Relaxed structures from a DFT study of P on Zn's site in ZnSe (F-43m)

They can include metastable forms and reference structures, such as a clean host or a free molecule. Learned potentials proposed many of the starting structures, and made any amorphous part.

A periodic cell (PSe27Zn26, charge +3), relaxed in r2SCAN:
54
Lattice="-8.4998 0 8.4998 0 8.4998 8.4998 -8.4998 8.4998 0" pbc="T T T"
P -0.006 0.006 0
Zn -2.917 2.916 0.124
Zn -5.609 5.609 0.115
Zn -5.657 2.84 2.84
Zn -2.845 5.655 2.844
Zn -2.898 0.124 2.899
Zn -0.128 2.917 2.918
Zn -8.382 5.606 2.894
Zn -5.603 8.393 2.898
Se -4.247 4.234 4.253
Se -7.083 7.084 4.279
Se -9.903 9.899 4.283
Zn -5.59 0.128 5.59
Zn -8.371 2.924 5.575
Zn -0.117 5.611 5.611
Zn -2.9 8.391 5.599
Zn -2.839 2.838 5.662
Zn -11.322 5.697 5.68
Zn -5.655 5.655 5.657
Zn -8.496 8.497 5.71
Zn -5.691 11.325 5.688
Se -7.091 4.271 7.094
Se -9.916 7.078 7.085
Se -4.275 7.085 7.087
Se -12.719 9.901 7.098
Se -7.082 9.91 7.085
Se -9.906 12.713 7.094
Zn -5.582 2.918 8.376
Zn -2.892 5.608 8.383
Zn -8.499 5.714 8.499
Zn -11.291 8.498 8.504
Zn -5.71 8.497 8.497
Zn -8.499 11.292 8.502
Se -15.684 9.803 9.813
Se -9.803 15.668 9.816
Se -9.907 4.273 9.907
Se -12.723 7.085 9.915
Se -7.083 7.078 9.918
Se -9.917 9.91 9.918
Se -4.279 9.9 9.905
Se -7.088 12.713 9.911
Se -12.742 12.757 9.931
Zn -5.68 5.695 11.32
Zn -8.503 8.499 11.289
Zn -11.314 11.325 11.309
Se -9.912 7.085 12.723
Se -7.094 9.901 12.719
Se -9.935 12.757 12.742
Se -12.745 15.577 12.746
Se -12.75 9.934 12.75
Se -15.571 12.756 12.758
Se -12.756 12.755 15.569
Se -9.809 9.812 15.681
Se -15.687 15.682 15.697

A periodic cell (PSe27Zn26, charge +1), relaxed in r2SCAN with forces of up to 0.11 eV/Å left:
54
Lattice="-8.4998 0 8.4998 0 8.4998 8.4998 -8.4998 8.4998 0" pbc="T T T"
Zn -2.835 2.848 0.097
Zn -5.684 2.91 2.813
Zn -5.654 8.474 2.845
Zn -2.925 0.073 2.93
Zn -0.061 2.875 2.871
Zn -8.525 5.664 2.873
Se -4.25 4.281 4.248
Se -7.103 7.099 4.253
Se -9.927 9.94 4.282
Zn -5.568 0.078 5.577
Zn -8.402 2.849 5.663
Zn -2.819 2.904 5.677
Zn -11.309 5.659 5.692
Zn -5.659 5.705 5.653
Zn -2.815 8.44 5.686
Zn -8.502 8.526 5.683
Zn -5.652 11.319 5.683
Se -7.071 4.287 7.09
Se -9.912 7.094 7.086
Se -4.255 7.087 7.112
Se -12.713 9.942 7.072
Se -7.087 9.929 7.096
Se -9.9 12.801 7.101
Zn -5.626 2.877 8.435
Zn -14.125 5.663 8.48
Zn -8.495 5.708 8.503
Zn -2.875 5.65 8.523
Zn -11.315 8.525 8.497
Zn -5.682 8.52 8.507
Zn -8.5 11.359 8.499
P -8.449 16.885 8.547
Se -9.906 4.286 9.927
Se -12.744 7.1 9.899
Se -7.074 7.088 9.925
Se -15.617 9.941 9.874
Se -9.904 9.929 9.913
Se -4.282 9.934 9.938
Se -12.763 12.713 9.946
Se -7.103 12.809 9.898
Se -10.093 15.565 10.076
Zn -11.343 5.704 11.34
Zn -5.675 5.669 11.327
Zn -8.492 8.52 11.317
Zn -11.318 11.319 11.348
Se -9.887 7.088 12.745
Se -7.06 9.934 12.716
Se -15.555 12.714 12.74
Se -12.725 9.89 12.775
Se -9.908 12.704 12.796
Se -12.741 15.534 12.762
Zn -8.479 5.653 14.13
Se -15.422 15.572 15.415
Se -12.705 12.704 15.593
Se -9.808 9.861 15.691

A periodic cell (PSe27Zn26, charge -1), relaxed in r2SCAN with forces of up to 0.15 eV/Å left:
54
Lattice="-8.4998 0 8.4998 0 8.4998 8.4998 -8.4998 8.4998 0" pbc="T T T"
Zn -2.74 2.779 0.054
Zn -2.833 0.064 2.879
Se -4.266 4.267 4.225
Se -7.113 7.097 4.212
Se -9.887 9.957 4.239
Zn -2.83 2.852 5.623
Zn -5.715 5.685 5.633
Zn -13.972 8.606 5.582
Zn -8.423 2.785 5.686
Zn -11.291 5.631 5.677
Zn -8.509 8.528 5.657
Zn -0.602 6.259 6.281
Se -7.068 4.238 7.094
Se -9.891 7.073 7.085
Se -4.289 7.061 7.068
Se -7.076 9.928 7.077
Se -12.7 9.967 7.106
Se -10.016 12.708 7.155
P -0.262 7.804 8.01
Zn -14.056 5.684 8.412
Zn -8.491 5.665 8.517
Zn -11.31 8.506 8.493
Zn -5.683 8.502 8.492
Zn -8.486 11.347 8.494
Zn -3.004 5.573 8.555
Zn -14.226 11.281 8.582
Se -7.086 12.831 9.847
Se -9.873 4.228 9.94
Se -12.743 7.101 9.904
Se -7.05 7.06 9.938
Se -15.673 9.897 9.86
Se -9.884 9.91 9.926
Se -4.26 9.92 9.915
Se -12.831 12.681 9.997
Se -10.145 15.489 9.987
Zn -14.24 8.581 11.243
Zn -11.34 5.654 11.286
Zn -8.46 8.495 11.335
Zn -11.332 11.309 11.346
Zn -5.684 11.408 11.261
Zn -8.55 14.185 11.319
Zn -16.793 11.371 11.353
Zn -14.219 14.107 11.45
Se -9.968 7.108 12.694
Se -12.802 9.918 12.726
Se -7.018 9.927 12.706
Se -12.657 15.551 12.726
Se -9.874 12.677 12.774
Se -15.676 12.824 12.857
Zn -11.41 8.509 14.096
Zn -14.204 11.408 14.097
Se -15.201 15.409 15.189
Se -9.876 9.775 15.561
Se -12.641 12.64 15.584

A periodic cell (PSe27Zn26, charge -1, net moment 2 μB), relaxed in r2SCAN:
54
Lattice="-8.4998 0 8.4998 0 8.4998 8.4998 -8.4998 8.4998 0" pbc="T T T"
Zn -5.706 2.938 2.796
Zn -2.937 0.15 2.925
Zn -8.551 5.676 2.896
Se -4.258 4.299 4.244
Se -7.099 7.106 4.252
Se -9.914 9.976 4.27
Zn -5.571 0.151 5.562
Zn -8.545 2.816 5.743
Zn -2.832 2.898 5.669
Zn -11.333 5.672 5.666
Zn -5.678 5.713 5.677
Zn -8.515 8.53 5.662
Se -7.079 4.265 7.088
Se -9.919 7.095 7.082
Se -4.248 7.108 7.095
Se -7.09 9.94 7.087
Se -12.73 9.976 7.088
Se -9.923 12.787 7.081
P -8.719 15.793 8.268
Zn -11.257 2.817 8.458
Zn -14.095 5.671 8.453
Zn -8.5 5.678 8.501
Zn -2.901 5.651 8.533
Zn -11.337 8.53 8.487
Zn -5.666 8.531 8.507
Zn -8.508 11.377 8.493
Zn -14.275 11.269 8.562
Se -15.699 9.784 9.802
Se -9.912 4.266 9.925
Se -12.745 7.106 9.905
Se -7.079 7.098 9.923
Se -9.913 9.94 9.913
Se -4.287 9.991 9.912
Se -12.812 12.69 9.921
Se -7.114 12.841 9.884
Se -10.211 15.489 10.2
Zn -16.938 11.27 11.229
Zn -11.322 5.713 11.327
Zn -5.667 5.668 11.336
Zn -8.493 8.53 11.336
Zn -14.233 8.579 11.267
Zn -11.362 11.337 11.349
Se -12.759 9.883 12.742
Se -7.089 9.989 12.717
Se -15.581 12.691 12.692
Se -9.904 7.11 12.757
Se -9.929 12.705 12.789
Se -12.746 15.594 12.751
Zn -8.471 5.654 14.107
Zn -14.152 11.338 14.139
Zn -11.283 8.585 14.22
Se -15.287 15.484 15.288
Se -12.708 12.703 15.571
Se -9.847 9.87 15.656

A periodic cell (PSe27Zn26, charge -3), relaxed in r2SCAN with forces of up to 0.15 eV/Å left:
54
Lattice="-8.4998 0 8.4998 0 8.4998 8.4998 -8.4998 8.4998 0" pbc="T T T"
Zn -5.662 2.842 2.819
Se -7.144 7.071 4.248
Se -9.918 9.931 4.216
Se -4.281 4.27 4.258
Zn -5.371 0.387 5.347
Zn -2.844 2.836 5.633
Zn -5.708 5.711 5.69
Zn -8.557 8.504 5.665
Zn -5.717 11.416 5.708
Zn -8.614 14.33 6.072
Se -7.124 4.291 7.116
Se -9.99 7.089 7.102
Se -4.267 7.07 7.131
Se -7.133 9.89 7.119
Se -12.752 10.039 7.132
Se -10.039 12.629 7.162
Zn -11.453 8.483 8.51
Zn -5.683 8.504 8.544
Zn -5.784 2.848 8.621
Zn -8.567 5.69 8.552
Zn -8.584 11.276 8.565
Zn -11.362 14.141 8.614
Zn -6.108 14.371 8.593
Se -9.769 15.542 9.746
Se -12.856 7.077 9.939
Se -15.704 9.875 9.859
Se -4.236 9.934 9.904
Se -9.964 4.259 9.95
Se -7.116 7.088 9.982
Se -10.01 9.855 9.989
Se -7.18 12.64 10.008
Se -12.838 12.753 10.008
Zn -2.582 8.512 11.058
Zn -11.358 5.731 11.33
Zn -14.266 8.608 11.298
Zn -16.904 11.338 11.317
Zn -8.635 14.139 11.341
Zn -8.539 8.481 11.432
Zn -11.415 11.332 11.401
Zn -14.223 14.215 11.525
Se -12.47 15.666 12.461
Se -7.159 10.039 12.733
Se -9.96 7.066 12.833
Se -12.826 9.909 12.822
Se -10.008 12.745 12.828
Se -15.715 12.759 12.832
Zn -11.525 14.206 14.202
Zn -11.305 8.598 14.256
Zn -8.631 11.336 14.284
Se -14.576 15.358 14.555
Se -9.87 9.865 15.706
Se -12.837 12.764 15.697
P -16.255 15.672 16.206
Zn -11.332 11.34 16.882

A periodic cell (PSe27Zn26, charge -2, net moment 1 μB), relaxed in r2SCAN with forces of up to 0.13 eV/Å left:
54
Lattice="-8.4998 0 8.4998 0 8.4998 8.4998 -8.4998 8.4998 0" pbc="T T T"
Zn -5.887 5.878 0.056
Zn -2.767 0.034 2.749
Se -4.268 4.271 4.243
Se -7.12 7.08 4.229
Se -9.906 9.937 4.217
Zn -5.437 0.256 5.466
Zn -2.805 2.864 5.618
Zn -5.699 5.707 5.668
Zn -8.537 8.509 5.651
Zn -0.352 6.172 6.184
Se -7.104 4.266 7.085
Se -9.956 7.076 7.076
Se -4.266 7.081 7.098
Se -7.114 9.913 7.082
Se -12.705 10.003 7.097
Se -9.997 12.711 7.128
P -8.039 15.623 8.138
Zn -8.538 5.674 8.517
Zn -11.365 8.5 8.494
Zn -5.689 8.511 8.507
Zn -8.539 11.319 8.508
Zn -5.766 2.805 8.564
Zn -11.41 14.131 8.583
Se -15.685 9.816 9.784
Se -9.933 4.236 9.916
Se -12.774 7.107 9.935
Se -7.101 7.081 9.94
Se -9.945 9.896 9.948
Se -4.252 9.934 9.891
Se -7.132 12.714 9.936
Se -9.966 15.516 9.945
Se -12.83 12.71 9.959
Zn -16.869 11.299 11.249
Zn -11.332 5.67 11.316
Zn -14.254 8.598 11.272
Zn -5.66 11.361 11.29
Zn -8.496 8.502 11.376
Zn -11.39 11.324 11.365
Zn -14.242 14.121 11.42
Zn -8.588 14.131 11.365
Se -12.637 15.594 12.611
Se -7.096 9.994 12.723
Se -15.705 12.736 12.749
Se -9.984 7.135 12.774
Se -12.825 9.925 12.767
Se -9.968 12.705 12.802
Zn -14.22 11.436 14.135
Zn -11.351 8.637 14.217
Zn -11.431 14.14 14.197
Zn -8.588 11.299 14.255
Se -14.89 15.288 14.812
Se -9.839 9.818 15.663
Se -12.78 12.719 15.661
Zn -11.277 11.297 16.893

A periodic cell (PSe27Zn26, net moment 1 μB), relaxed in r2SCAN with forces of up to 0.17 eV/Å left:
54
Lattice="-8.4998 0 8.4998 0 8.4998 8.4998 -8.4998 8.4998 0" pbc="T T T"
P -8.073 7.956 0.422
Zn -5.692 2.921 2.807
Zn -0.063 2.862 2.828
Zn -2.954 0.106 2.898
Zn -8.535 5.671 2.887
Zn -5.632 8.492 2.866
Se -4.252 4.293 4.247
Se -7.097 7.103 4.262
Se -9.94 9.951 4.274
Zn -5.601 0.111 5.547
Zn -2.816 2.924 5.681
Zn -5.672 5.698 5.676
Zn -8.51 8.53 5.676
Se -7.107 4.264 7.064
Se -9.927 7.094 7.073
Se -4.257 7.113 7.089
Se -7.094 9.944 7.086
Se -12.723 9.954 7.061
Se -9.9 12.832 7.102
Zn -5.672 2.866 8.434
Zn -14.107 5.667 8.467
Zn -8.506 5.688 8.494
Zn -2.887 5.693 8.523
Zn -11.323 8.531 8.491
Zn -5.673 8.533 8.503
Zn -8.502 11.379 8.498
Se -9.933 4.261 9.893
Se -12.735 7.101 9.904
Se -7.093 7.101 9.906
Se -15.558 9.92 9.935
Se -9.914 9.945 9.907
Se -4.283 9.981 9.904
Se -12.782 12.723 9.919
Se -7.105 12.83 9.893
Se -10.109 15.55 10.118
Zn -11.32 5.697 11.328
Zn -5.696 5.672 11.306
Zn -8.496 8.533 11.325
Zn -11.342 11.341 11.345
Se -9.909 7.115 12.746
Se -7.097 9.981 12.717
Se -15.581 12.722 12.721
Se -12.77 15.563 12.734
Se -12.719 9.902 12.78
Se -9.921 12.713 12.788
Zn -8.477 5.695 14.117
Zn -11.259 8.557 14.242
Zn -14.153 11.339 14.159
Zn -8.562 11.277 14.234
Zn -11.338 14.165 14.161
Se -15.375 15.553 15.398
Se -12.71 12.71 15.579
Se -9.784 9.802 15.715
Zn -11.264 11.275 16.939

A periodic cell (PSe27Zn26, charge +2, net moment 1 μB), relaxed in r2SCAN with forces of up to 0.15 eV/Å left:
54
Lattice="-8.4998 0 8.4998 0 8.4998 8.4998 -8.4998 8.4998 0" pbc="T T T"
Zn -5.633 5.641 0.043
Zn -2.889 2.892 0.097
Zn -5.666 2.866 2.83
Zn -2.849 5.68 2.842
Zn -2.899 0.078 2.894
Zn -0.1 2.889 2.88
Zn -8.46 5.64 2.867
Zn -5.644 8.431 2.857
Se -4.249 4.257 4.25
Se -7.097 7.088 4.263
Se -9.919 9.916 4.275
Zn -5.604 0.082 5.6
Zn -8.402 2.89 5.611
Zn -0.051 5.639 5.624
Zn -2.869 8.425 5.63
Zn -2.831 2.864 5.666
Zn -11.323 5.683 5.677
Zn -5.656 5.679 5.651
Zn -8.501 8.51 5.691
Zn -5.685 11.323 5.673
Se -7.088 4.283 7.084
Se -9.919 7.088 7.08
Se -4.267 7.09 7.092
Se -12.722 9.918 7.08
Se -7.089 9.92 7.085
Se -9.907 12.753 7.092
Zn -5.619 2.89 8.399
Zn -2.877 5.637 8.45
Zn -8.502 5.711 8.495
Zn -11.308 8.51 8.498
Zn -5.696 8.512 8.495
Zn -8.501 11.325 8.498
P -8.496 16.976 8.501
Se -15.646 9.892 9.85
Se -9.914 4.284 9.91
Se -12.737 7.091 9.903
Se -7.086 7.09 9.912
Se -9.915 9.92 9.911
Se -4.279 9.916 9.916
Se -12.761 12.739 9.927
Se -7.094 12.752 9.906
Se -9.965 15.599 9.953
Zn -5.687 5.684 11.313
Zn -8.502 8.511 11.302
Zn -11.328 11.323 11.315
Se -9.907 7.091 12.731
Se -12.753 9.916 12.746
Se -7.082 9.918 12.718
Se -15.573 12.74 12.74
Se -12.754 15.558 12.747
Se -9.933 12.737 12.754
Se -15.548 15.605 15.539
Se -12.747 12.738 15.567
Se -9.843 9.872 15.656

A periodic cell (PSe27Zn26, charge -1), relaxed in r2SCAN:
54
Lattice="-8.4998 0 8.4998 0 8.4998 8.4998 -8.4998 8.4998 0" pbc="T T T"
Zn -8.537 5.762 2.793
Zn -2.889 0.088 2.868
Se -4.262 4.286 4.214
Se -7.089 7.136 4.2
Se -9.911 9.963 4.232
Zn -5.607 0.083 5.58
Zn -2.832 2.881 5.643
Zn -8.437 2.957 5.636
Zn -5.703 5.713 5.604
Zn -8.497 8.53 5.637
Zn -11.317 5.68 5.654
Zn -2.213 7.846 6.255
Se -7.038 4.291 7.087
Se -4.313 7.015 7.123
Se -9.904 7.101 7.065
Se -7.071 9.94 7.057
Se -12.742 9.956 7.06
Se -9.916 12.786 7.057
P -0.552 8.1 7.928
Zn -14.172 5.762 8.439
Zn -11.336 2.962 8.542
Zn -8.486 5.698 8.485
Zn -11.332 8.528 8.474
Zn -5.667 8.544 8.487
Zn -8.505 11.362 8.461
Zn -11.465 14.053 8.541
Zn -14.233 11.283 8.557
Se -15.621 9.852 9.848
Se -9.883 4.297 9.939
Se -12.767 7.137 9.886
Se -7.055 7.099 9.914
Se -9.91 9.941 9.897
Se -4.267 9.982 9.898
Se -7.117 12.837 9.854
Se -12.781 12.635 9.971
Se -10.164 15.529 9.969
Zn -16.909 11.289 11.24
Zn -11.369 5.715 11.278
Zn -8.484 8.543 11.301
Zn -14.14 8.704 11.331
Zn -5.705 11.427 11.274
Zn -14.157 14.148 11.318
Zn -11.377 11.248 11.432
Se -9.84 7.013 12.66
Se -7.079 9.979 12.708
Se -15.499 12.637 12.698
Se -9.908 12.785 12.706
Se -12.741 15.586 12.728
Se -12.613 9.753 12.856
Zn -16.922 14.058 14.017
Zn -14.032 11.248 14.092
Se -15.492 15.529 15.317
Se -10.023 10.179 15.457
Se -12.762 12.786 15.565

A periodic cell (PSe27Zn26, charge -3), relaxed in r2SCAN with forces of up to 0.21 eV/Å left:
54
Lattice="-8.4998 0 8.4998 0 8.4998 8.4998 -8.4998 8.4998 0" pbc="T T T"
Zn -0.726 1.912 1.719
Zn -8.484 5.633 2.905
Zn -5.676 2.862 2.977
Se -9.905 9.876 4.16
Se -4.196 4.295 4.305
Se -7.009 7.088 4.294
Zn -8.453 8.571 5.615
Zn -11.238 11.325 5.628
Zn -8.406 2.95 5.716
Zn -11.313 5.731 5.7
Zn -5.557 5.754 5.751
Zn -14.205 8.413 5.805
Se -6.987 4.323 7.145
Se -9.864 7.141 7.088
Se -4.13 7.128 7.13
Se -12.686 9.934 7.065
Se -7.018 9.92 7.11
Se -9.857 12.735 7.087
Zn -11.385 3.25 8.441
Zn -8.447 5.749 8.535
Zn -14.185 5.751 8.538
Zn -11.312 8.541 8.527
P -2.193 9.67 8.536
Zn -8.443 11.364 8.522
Zn -5.558 8.553 8.572
Zn -14.139 11.307 8.584
Zn -11.217 14.194 8.585
Se -15.47 9.727 9.738
Se -12.696 12.74 9.943
Se -9.839 4.393 9.952
Se -12.695 7.104 9.963
Se -7.005 7.096 9.95
Se -9.856 9.923 9.965
Se -7.028 12.738 9.987
Se -9.845 15.477 10.051
Se -4.366 9.862 10.205
Zn -11.274 5.708 11.36
Zn -8.437 8.488 11.39
Zn -14.156 8.6 11.353
Zn -11.307 11.341 11.383
Zn -14.207 14.058 11.414
Zn -11.352 16.818 11.399
Se -15.667 12.569 12.595
Se -9.828 7.014 12.756
Se -12.671 9.907 12.827
Se -7.03 9.911 12.818
Se -9.901 12.743 12.847
Se -12.816 15.513 12.819
Zn -14.205 11.406 14.088
Zn -16.764 14.08 14.12
Zn -11.129 8.563 14.198
Se -9.205 9.521 15.268
Se -12.847 12.875 15.522
Se -15.597 15.498 15.641

A periodic cell (PSe64Zn63, charge +3), relaxed in r2SCAN:
128
Lattice="-11.333 0 11.333 0 11.333 11.333 -11.333 11.333 0" pbc="T T T"
Zn -5.669 5.672 0.012
Zn -2.92 2.923 0.129
Zn -8.429 8.432 0.124
Zn -2.92 0.137 2.92
Zn -5.691 2.859 2.856
Zn -0.133 2.925 2.923
Zn -8.476 5.644 2.855
Zn -2.856 5.693 2.856
Zn -11.209 8.434 2.902
Zn -5.643 8.479 2.856
Zn -8.43 11.217 2.904
Se -4.25 4.251 4.251
Se -7.08 7.081 4.251
Se -9.914 9.918 4.286
Se -12.744 12.747 4.29
Zn -8.475 2.859 5.639
Zn -2.856 8.479 5.643
Zn -5.666 0.014 5.666
Zn -2.855 2.859 5.692
Zn -11.32 5.672 5.663
Zn -5.666 5.668 5.667
Zn -0.012 5.671 5.668
Zn -14.161 8.507 5.679
Zn -8.475 8.479 5.69
Zn -11.329 11.333 5.721
Zn -5.667 11.322 5.665
Zn -8.503 14.165 5.683
Se -7.081 4.25 7.082
Se -9.919 7.082 7.082
Se -4.25 7.081 7.082
Se -12.752 9.912 7.09
Se -7.081 9.921 7.082
Se -15.582 12.745 7.082
Se -9.91 12.754 7.091
Se -12.744 15.584 7.083
Zn -8.413 0.14 8.411
Zn -11.205 2.919 8.416
Zn -0.126 8.427 8.423
Zn -2.909 11.217 8.423
Zn -5.639 2.858 8.476
Zn -2.855 5.645 8.477
Zn -14.161 5.686 8.502
Zn -8.475 5.695 8.476
Zn -16.985 8.507 8.504
Zn -11.324 8.507 8.502
Zn -5.689 8.479 8.476
Zn -14.161 11.342 8.504
Zn -8.503 11.327 8.504
Zn -11.339 14.165 8.505
Zn -5.683 14.165 8.503
Zn -8.504 16.99 8.504
Se -9.919 4.288 9.917
Se -12.753 7.092 9.911
Se -7.08 7.083 9.92
Se -15.575 9.912 9.913
Se -9.915 9.916 9.916
Se -4.284 9.92 9.915
Se -18.375 12.748 9.921
Se -12.748 12.749 9.917
Se -7.09 12.754 9.911
Se -15.582 15.584 9.921
Se -9.911 15.577 9.912
Se -12.748 18.379 9.918
Zn -8.414 2.922 11.2
Zn -2.908 8.427 11.207
Zn -11.332 5.727 11.332
Zn -5.664 5.671 11.321
Zn -14.162 8.506 11.34
Zn -8.502 8.507 11.325
P -22.656 11.33 11.333
Zn -16.944 11.333 11.336
Zn -11.332 11.335 11.333
Zn -5.721 11.333 11.329
Zn -14.161 14.165 11.326
Zn -8.504 14.165 11.339
Zn -11.332 16.95 11.333
Se -21.358 12.649 12.647
Se -12.648 21.358 12.644
Se -12.746 4.288 12.745
Se -15.583 7.082 12.746
Se -12.749 9.916 12.75
Se -9.916 12.75 12.749
Se -4.287 12.748 12.744
Se -7.081 15.583 12.745
Se -9.911 7.092 12.754
Se -18.38 9.919 12.751
Se -7.089 9.912 12.753
Se -15.575 12.755 12.755
Se -18.428 15.57 12.755
Se -12.753 15.577 12.754
Se -15.564 18.433 12.753
Se -9.916 18.379 12.75
Zn -8.502 5.686 14.162
Zn -11.341 8.507 14.162
Zn -5.679 8.507 14.161
Zn -14.162 11.328 14.162
Zn -8.503 11.343 14.161
Zn -16.983 14.166 14.163
Zn -11.325 14.165 14.161
Zn -14.161 16.99 14.162
Se -12.746 7.082 15.584
Se -15.583 9.921 15.584
Se -9.912 9.913 15.575
Se -7.081 12.745 15.582
Se -18.432 12.754 15.566
Se -12.754 12.755 15.575
Se -21.241 15.572 15.572
Se -15.584 15.587 15.584
Se -9.92 15.584 15.584
Se -18.413 18.417 15.584
Se -12.749 18.436 15.562
Se -15.567 21.245 15.569
Zn -11.335 11.334 16.943
Zn -8.504 8.507 16.985
Zn -14.162 14.166 16.982
Zn -17 17.004 16.999
Se -12.751 9.921 18.38
Se -15.568 12.756 18.429
Se -9.921 12.751 18.376
Se -18.414 15.586 18.415
Se -12.753 15.57 18.428
Se -21.245 18.434 18.433
Se -15.584 18.416 18.414
Se -18.43 21.246 18.431
Se -15.571 15.573 21.242
Se -18.435 18.436 21.248
Se -21.353 21.35 21.347
Se -12.643 12.637 21.363

A periodic cell (PSe64Zn63, charge +1), relaxed in r2SCAN:
128
Lattice="-11.333 0 11.333 0 11.333 11.333 -11.333 11.333 0" pbc="T T T"
Zn -5.652 5.647 0.005
Zn -2.864 2.848 0.085
Zn -5.697 2.869 2.843
Zn -8.511 5.697 2.822
Zn -2.85 5.691 2.845
Zn -8.49 11.282 2.843
Zn -2.93 0.035 2.926
Zn -0.068 2.869 2.881
Se -7.09 7.097 4.243
Se -4.259 4.265 4.251
Se -9.939 9.917 4.252
Se -12.77 12.753 4.276
Zn -8.488 2.869 5.635
Zn -5.668 0.017 5.666
Zn -2.85 2.867 5.685
Zn -11.329 5.647 5.682
Zn -5.671 5.692 5.661
Zn -0.007 5.653 5.657
Zn -14.171 8.487 5.687
Zn -8.503 8.502 5.667
Zn -11.342 11.336 5.689
Zn -5.663 11.317 5.671
Zn -8.501 14.148 5.674
Se -7.081 4.265 7.074
Se -9.924 7.086 7.081
Se -4.251 7.095 7.082
Se -12.757 9.912 7.088
Se -7.093 9.917 7.086
Se -9.924 12.749 7.09
Se -15.583 12.758 7.082
Se -12.753 15.594 7.092
Zn -8.407 0.039 8.404
Zn -11.249 2.85 8.467
Zn -5.646 2.867 8.482
Zn -14.155 5.648 8.512
Zn -8.488 5.692 8.481
Zn -2.834 5.689 8.499
Zn -16.98 8.487 8.497
Zn -11.334 8.505 8.502
Zn -5.681 8.497 8.493
Zn -14.167 11.342 8.499
Zn -8.51 11.332 8.504
Zn -2.84 11.254 8.494
Zn -5.664 14.143 8.508
Zn -11.341 14.17 8.504
Zn -8.495 16.971 8.497
Se -9.912 4.271 9.914
Se -12.753 7.082 9.913
Se -7.086 7.082 9.92
Se -15.578 9.912 9.909
Se -9.92 9.913 9.918
Se -4.266 9.908 9.933
Se -12.751 12.748 9.916
Se -7.094 12.747 9.92
Se -18.388 12.754 9.895
Se -15.574 15.594 9.913
Se -9.923 15.581 9.919
Se -12.745 18.438 9.923
Zn -8.45 2.873 11.262
Zn -11.333 5.698 11.332
Zn -5.677 5.653 11.326
Zn -14.164 8.505 11.332
Zn -8.505 8.504 11.331
Zn -2.887 8.457 11.337
Zn -16.976 11.336 11.324
Zn -11.335 11.335 11.331
Zn -5.699 11.333 11.338
Zn -14.162 14.17 11.325
Zn -8.51 14.168 11.336
Zn -11.336 16.999 11.331
P -11.313 22.612 11.351
Se -15.584 7.085 12.743
Se -18.413 9.918 12.729
Se -12.748 9.913 12.746
Se -15.576 12.749 12.743
Se -9.918 12.746 12.748
Se -21.268 12.784 12.725
Se -12.747 15.581 12.744
Se -7.101 15.596 12.746
Se -9.933 18.447 12.735
Se -12.75 4.269 12.754
Se -9.913 7.081 12.753
Se -7.09 9.908 12.757
Se -4.285 12.749 12.77
Se -18.42 15.56 12.753
Se -15.606 18.382 12.769
Se -12.901 21.202 12.878
Zn -8.508 5.657 14.159
Zn -16.998 8.501 14.163
Zn -11.335 8.504 14.161
Zn -5.686 8.489 14.17
Zn -14.162 11.332 14.156
Zn -8.502 11.34 14.164
Zn -16.993 14.148 14.165
Zn -11.33 14.168 14.157
Zn -14.17 16.971 14.172
Zn -11.354 19.802 14.207
Se -12.745 7.082 15.581
Se -15.579 9.917 15.573
Se -9.909 9.908 15.577
Se -18.427 12.729 15.573
Se -12.746 12.748 15.573
Se -7.085 12.756 15.58
Se -21.247 15.559 15.579
Se -15.583 15.552 15.593
Se -9.92 15.596 15.565
Se -18.42 18.384 15.581
Se -12.766 18.383 15.607
Se -15.616 21.221 15.618
Zn -14.173 8.496 16.986
Zn -8.497 8.489 16.982
Zn -11.329 11.333 16.967
Zn -14.159 14.143 17.003
Zn -16.998 16.979 17.002
Se -12.733 9.909 18.4
Se -15.559 12.723 18.441
Se -9.896 12.75 18.38
Se -12.743 15.544 18.438
Se -18.407 15.552 18.418
Se -21.232 18.383 18.396
Se -15.574 18.381 18.426
Se -18.383 21.222 18.385
Zn -11.331 8.459 19.782
Se -21.123 21.208 21.103
Se -18.394 18.384 21.235
Se -12.691 12.725 21.306
Se -15.561 15.544 21.257
Zn -19.792 19.803 22.651
